Monoclinic Hf2SnS4Se2 from first principles

The starting structure is that of HfS2 (P-3m1), with 1/3 of the Hf replaced by Sn and 1/3 of the S replaced by Se in one ordered arrangement.

We optimised the atoms and lattice with plane-wave HSE06+D3 in VASP, keeping the symmetry. For comparison we relaxed it with r2SCAN+D3(BJ) (VASP) and the machine-learned potential PET-MAD-S 1.6+D3(BJ).

Computing times, on virtual CPUs of a shared Intel Xeon server
Method | k-points | One run
HSE06+D3 (VASP) | 4×4×2 | not given
r2SCAN+D3(BJ) (VASP) | 7×7×3 | not given
GLLB-SC (GPAW) | 7×7×3 | 94 s on 8 CPUs
mTASK (VASP) | 7×7×3 | not given
sX-LDA (VASP) | 4×4×2 | not given
PET-MAD-S 1.6+D3(BJ) | n/a | under 1 s on 1 CPU
One run is the wall time to compute the 9-atom cell from scratch, at fixed geometry with those k-points, plus any analysis of its bands, orbitals and charges, which differs between methods. Semilocal runs correct the energies, forces and stresses of HSE06+D3 (VASP) and sX-LDA (VASP) for a coarse k-mesh, and a single run's time leaves them out.

The formation energy's elemental references include the S8 molecule. HSE06+D3 (VASP): In tests on layered crystals, this functional mostly had a layer's own lattice within 1%, but put the layers 2 to 3% too far apart. The HSE06+D3 k-mesh is coarse, which can put its gap about 0.05 eV off.

Property | HSE06+D3 | r2SCAN+D3(BJ) | PET-MAD-S 1.6+D3(BJ)
Band gap (eV) | 1.45 | 0.96 | n/a
Formation energy (eV/atom) | n/a | −1.332 | −1.344
Volume per atom (Å³) | 24.31 | 23.80 | 23.81
Bulk modulus (GPa) | n/a | n/a | 32
Harmonic-mean hole mass (m_e) | n/a | 0.97 | n/a

In HSE06+D3 the gap is indirect; the valence edge is mainly Se p and S p. The hybrid sX-LDA in the program VASP disagrees on the harmonic-mean hole mass, giving 0.51 m_e. mTASK in the program VASP disagrees on the harmonic-mean hole mass, giving 0.58 m_e.

At 0 K, PET-MAD-S 1.6+D3(BJ) finds no imaginary vibration in a supercell of 18 atoms.

The crystal is monoclinic, Cm (No. 8), with a = 14.013 Å, b = 3.663 Å, c = 8.900 Å, β = 106.7°. Its sites are S 2a (0.8133, 0, 0.845), 2a (0.1833, 0, 0.146), 2a (0.4716, 0, 0.186), 2a (0.8572, 0, 0.476); Se 2a (0.1406, 0, 0.532), 2a (0.5336, 0, 0.813); Sn 2a (0.6656, 0, 0.333); Hf 2a (0.9914, 0, 0.006), 2a (0.3434, 0, 0.663).